Relaxed structures: RuGe

In RuGe, a fraction x of the Ge atoms was replaced by Zr. Every composition used one cell of 8 atoms with 4 of these sites, and the atoms and the lattice relaxed.

RuGe (Pm-3m), relaxed in r2SCAN+D3(BJ) (our DFT code):
{"group": "Pm-3m", "cell": {"a": 2.997}, "sites": [["Ge", "1b", 0.5, 0.5, 0.5], ["Ru", "1a", 0, 0, 0]]}

RuGe (Pm-3m), relaxed in HSEsol (our DFT code):
{"group": "Pm-3m", "cell": {"a": 2.974}, "sites": [["Ge", "1b", 0.5, 0.5, 0.5], ["Ru", "1a", 0, 0, 0]]}

RuGe (Pm-3m), relaxed in rev-vdW-DF2 (CP2K):
{"group": "Pm-3m", "cell": {"a": 3.046}, "sites": [["Ge", "1b", 0.5, 0.5, 0.5], ["Ru", "1a", 0, 0, 0]]}

Ru4ZrGe3 (Im-3m), relaxed in PBEsol (our DFT code):
{"group": "Im-3m", "cell": {"a": 6.104}, "sites": [["Ge", "6b", 0, 0, 0.5], ["Ru", "8c", 0.25, 0.25, 0.25], ["Zr", "2a", 0, 0, 0]]}

Ru4ZrGe3 (Im-3m), relaxed in r2SCAN+D3(BJ) (our DFT code):
{"group": "Im-3m", "cell": {"a": 6.102}, "sites": [["Ge", "6b", 0, 0, 0.5], ["Ru", "8c", 0.25, 0.25, 0.25], ["Zr", "2a", 0, 0, 0]]}

Ru4ZrGe3 (Im-3m), relaxed in HSE06 (our DFT code):
{"group": "Im-3m", "cell": {"a": 6.097}, "sites": [["Ge", "6b", 0, 0, 0.5], ["Ru", "8c", 0.25, 0.25, 0.25], ["Zr", "2a", 0, 0, 0]]}

Ru4ZrGe3 (Im-3m), relaxed in HSEsol (our DFT code):
{"group": "Im-3m", "cell": {"a": 6.055}, "sites": [["Ge", "6b", 0, 0, 0.5], ["Ru", "8c", 0.25, 0.25, 0.25], ["Zr", "2a", 0, 0, 0]]}

Ru4ZrGe3 (Im-3m), relaxed in rev-vdW-DF2 (CP2K):
{"group": "Im-3m", "cell": {"a": 6.186}, "sites": [["Ge", "6b", 0, 0, 0.5], ["Ru", "8c", 0.25, 0.25, 0.25], ["Zr", "2a", 0, 0, 0]]}

Ru2ZrGe (P4/mmm), relaxed in r2SCAN+D3(BJ) (our DFT code):
{"group": "P4/mmm", "cell": {"a": 4.296, "c": 3.256}, "sites": [["Ge", "1b", 0, 0, 0.5], ["Ru", "2f", 0, 0.5, 0], ["Zr", "1d", 0.5, 0.5, 0.5]]}

Ru2ZrGe (P4/mmm), relaxed in TM (VASP):
{"group": "P4/mmm", "cell": {"a": 4.299, "c": 3.273}, "sites": [["Ge", "1b", 0, 0, 0.5], ["Ru", "2f", 0, 0.5, 0], ["Zr", "1d", 0.5, 0.5, 0.5]]}

Ru2ZrGe (P4/mmm), relaxed in HSE06 (our DFT code):
{"group": "P4/mmm", "cell": {"a": 4.315, "c": 3.227}, "sites": [["Ge", "1b", 0, 0, 0.5], ["Ru", "2f", 0, 0.5, 0], ["Zr", "1d", 0.5, 0.5, 0.5]]}

Ru2ZrGe (P4/mmm), relaxed in HSEsol (our DFT code):
{"group": "P4/mmm", "cell": {"a": 4.283, "c": 3.207}, "sites": [["Ge", "1b", 0, 0, 0.5], ["Ru", "2f", 0, 0.5, 0], ["Zr", "1d", 0.5, 0.5, 0.5]]}

Ru2ZrGe (P4/mmm), relaxed in rev-vdW-DF2 (CP2K):
{"group": "P4/mmm", "cell": {"a": 4.333, "c": 3.292}, "sites": [["Ge", "1b", 0, 0, 0.5], ["Ru", "2f", 0, 0.5, 0], ["Zr", "1d", 0.5, 0.5, 0.5]]}

Ru4Zr3Ge (Im-3m), relaxed in PBEsol (our DFT code):
{"group": "Im-3m", "cell": {"a": 6.335}, "sites": [["Ge", "2a", 0, 0, 0], ["Ru", "8c", 0.25, 0.25, 0.25], ["Zr", "6b", 0, 0, 0.5]]}

Ru4Zr3Ge (Im-3m), relaxed in r2SCAN+D3(BJ) (our DFT code):
{"group": "Im-3m", "cell": {"a": 6.35}, "sites": [["Ge", "2a", 0, 0, 0], ["Ru", "8c", 0.25, 0.25, 0.25], ["Zr", "6b", 0, 0, 0.5]]}

Ru4Zr3Ge (Im-3m), relaxed in HSE06 (our DFT code):
{"group": "Im-3m", "cell": {"a": 6.353}, "sites": [["Ge", "2a", 0, 0, 0], ["Ru", "8c", 0.25, 0.25, 0.25], ["Zr", "6b", 0, 0, 0.5]]}

Ru4Zr3Ge (Im-3m), relaxed in HSEsol (our DFT code):
{"group": "Im-3m", "cell": {"a": 6.307}, "sites": [["Ge", "2a", 0, 0, 0], ["Ru", "8c", 0.25, 0.25, 0.25], ["Zr", "6b", 0, 0, 0.5]]}

Ru4Zr3Ge (Im-3m), relaxed in rev-vdW-DF2 (CP2K):
{"group": "Im-3m", "cell": {"a": 6.389}, "sites": [["Ge", "2a", 0, 0, 0], ["Ru", "8c", 0.25, 0.25, 0.25], ["Zr", "6b", 0, 0, 0.5]]}

RuZr (Pm-3m), relaxed in r2SCAN+D3(BJ) (our DFT code):
{"group": "Pm-3m", "cell": {"a": 3.244}, "sites": [["Ru", "1a", 0, 0, 0], ["Zr", "1b", 0.5, 0.5, 0.5]]}

RuZr (Pm-3m), relaxed in TM (VASP):
{"group": "Pm-3m", "cell": {"a": 3.25}, "sites": [["Ru", "1a", 0, 0, 0], ["Zr", "1b", 0.5, 0.5, 0.5]]}

RuZr (Pm-3m), relaxed in HSEsol (our DFT code):
{"group": "Pm-3m", "cell": {"a": 3.225}, "sites": [["Ru", "1a", 0, 0, 0], ["Zr", "1b", 0.5, 0.5, 0.5]]}

RuZr (Pm-3m), relaxed in rev-vdW-DF2 (CP2K):
{"group": "Pm-3m", "cell": {"a": 3.253}, "sites": [["Ru", "1a", 0, 0, 0], ["Zr", "1b", 0.5, 0.5, 0.5]]}
